Relaxed structures: BaMgIn3

The outermost plane of In on both faces of a (100) film of BaMgIn3 was replaced by Al, Ga or Tl. The film has 15 atoms in its cell. They relaxed, at the in-plane lattice that an earlier step gave it.

A (100) film of BaMgIn3, about 7 Å thick, relaxed in PBEsol (GPAW):
15
Lattice="4.7713 0 0 0 12.4428 0 0 0 17.7713" pbc="T T F"
In 2.386 1.356 6.311
In 0 9.29 6.339
In 2.386 10.92 6.424
Ba 2.386 6.479 6.497
Mg 0 3.031 6.606
In 2.386 3.018 8.886
In 0 4.868 8.886
In 0 7.746 8.886
Mg 2.386 9.399 8.886
Ba 0 12.359 8.886
Mg 0 3.031 11.165
Ba 2.386 6.479 11.275
In 2.386 10.92 11.348
In 0 9.29 11.432
In 2.386 1.356 11.461

A (100) film of BaMgIn3, about 7 Å thick, with Al for the outermost In, relaxed in PBEsol (GPAW):
15
Lattice="4.7713 0 0 0 12.4428 0 0 0 18.1493" pbc="T T F"
Ba 2.386 6.722 6.689
Al 2.386 10.857 6.675
Al 0 9.519 6.802
Al 2.386 1.127 6.856
Mg 0 2.829 6.976
In 2.386 2.971 9.075
In 0 4.912 9.075
In 0 7.799 9.075
Mg 2.386 9.468 9.075
Ba 0 12.284 9.075
Mg 0 2.829 11.173
Al 2.386 1.127 11.294
Al 0 9.519 11.348
Ba 2.386 6.722 11.46
Al 2.386 10.857 11.474

A (100) film of BaMgIn3, about 7 Å thick, with Ga for the outermost In, relaxed in PBEsol (GPAW):
15
Lattice="4.7713 0 0 0 12.4428 0 0 0 18.1493" pbc="T T F"
Ba 2.386 6.88 6.65
Ga 0 9.493 6.662
Ga 2.386 10.853 6.76
Ga 2.386 1.074 7
Mg 0 2.709 7.06
In 2.386 3.051 9.075
In 0 4.972 9.075
In 0 7.869 9.075
Mg 2.386 9.464 9.075
Ba 0 12.166 9.075
Ga 2.386 1.074 11.15
Mg 0 2.709 11.089
Ga 2.386 10.853 11.39
Ba 2.386 6.88 11.499
Ga 0 9.493 11.488

A (100) film of BaMgIn3, about 7 Å thick, with Tl for the outermost In, relaxed in PBEsol (GPAW):
15
Lattice="4.7713 0 0 0 12.4428 0 0 0 18.1493" pbc="T T F"
Tl 2.386 1.515 6.176
Tl 0 9.106 6.328
Ba 2.386 6.35 6.695
Tl 2.386 10.989 6.668
Mg 0 3.088 6.802
In 2.386 3.012 9.075
In 0 4.879 9.075
In 0 7.766 9.075
Mg 2.386 9.361 9.075
Ba 0 12.429 9.075
Mg 0 3.088 11.347
Ba 2.386 6.35 11.454
Tl 2.386 10.989 11.481
Tl 0 9.106 11.822
Tl 2.386 1.515 11.973
